Relaxed structures: InGa5Al2N8

In InGa5Al2N8, every Al atom was replaced by Sc or As. Each began in the structure of InGa5Al2N8, and the atoms and the lattice relaxed within its symmetry.

InGa5Al2N8 (P-42m), relaxed in PBEsol:
{"group": "P-42m", "cell": {"a": 4.529, "c": 9.044}, "sites": [["Al", "1a", 0, 0, 0], ["Al", "1c", 0, 0, 0.5], ["Ga", "1d", 0.5, 0.5, 0], ["Ga", "4m", 0, 0.5, 0.2434], ["In", "1b", 0.5, 0.5, 0.5], ["N", "4n", 0.2289, 0.2289, 0.6331], ["N", "4n", 0.2466, 0.2466, 0.1191]]}

InGa5Sc2N8 (P-42m), held on the lattice of InGa5Al2N8, relaxed in PBEsol:
{"group": "P-42m", "cell": {"a": 4.529, "c": 9.044}, "sites": [["Ga", "1d", 0.5, 0.5, 0], ["Ga", "4m", 0, 0.5, 0.2416], ["In", "1b", 0.5, 0.5, 0.5], ["N", "4n", 0.2422, 0.2422, 0.6421], ["N", "4n", 0.2607, 0.2607, 0.1254], ["Sc", "1a", 0, 0, 0], ["Sc", "1c", 0, 0, 0.5]]}
